Computed properties of CaPbTi2O6 (I4mm)

CaPbTi2O6 was built from PbTiO3 (P4mm) by replacing 50% of the Pb by Ge in an ordered pattern, then replacing Ge by Ca.

Method
We optimised the atoms and lattice with plane-wave PBE in VASP, keeping the symmetry. We then ran the hybrid PBE0 (VASP) on the result. For comparison we relaxed it with PBE+U (Quantum ESPRESSO; U = 2.5 eV on Ti 3d with ortho-atomic projectors).

Computing times, on virtual CPUs of a shared server
Method | k-points | One run
PBE (VASP) | 5×5×5 | not given
PBE+U (Quantum ESPRESSO) | 5×5×5 | 1.7 min on 2 CPUs
r2SCAN (GPAW) | 5×5×5 | not given
PBE0 (VASP) | 3×3×3 | not given
One run is the wall time to compute the 10-atom cell from scratch, at fixed geometry with those k-points, plus any analysis of its bands, orbitals and charges, which differs between methods.

The PBE0 k-mesh misses a band edge, which was reached by a step of 0.37 eV along the PBE bands. Spin-orbit coupling is left out of the properties listed below, though the crystal holds Pb. In PBE, the valence edge lies off the points of symmetry and was only roughly located, which at times puts the hole mass 10% or more off.

Properties
Band gap (eV): PBE gives 2.09, PBE0 gives 4.13, PBE+U gives 2.46
Formation energy (eV/atom): PBE gives −2.728
Volume per atom (Å³): PBE gives 13.42, PBE+U gives 13.45
Harmonic-mean hole mass (m_e): PBE gives 0.81, PBE+U gives 0.82
Long-wavelength refractive index: PBE gives 2.35
Highest TO phonon at Γ (cm⁻¹): PBE gives 800

In PBE the gap is indirect; the valence edge is mainly O p and Pb s; the conduction edge is mainly Ti d.

Stability
At 0 K, PBE finds it unstable, with imaginary vibration at the zone centre (down to 51i cm⁻¹).

Structure
The crystal is tetragonal (I4mm). Its primitive cell in extended XYZ format, in Å:
10
Lattice="-5.3823 0 0 0 -5.3823 0 2.6911 2.6911 4.6309" pbc="T T T"
O -1.339 -4.043 2.236
O -4.043 -1.339 2.236
O -4.043 -4.043 2.236
O -1.339 -1.339 2.236
O 0 -2.691 4.509
O -2.691 0 4.509
Ti 0 -2.691 2.746
Ti -2.691 0 2.746
Ca 0 0 0.825
Pb -2.691 -2.691 0.636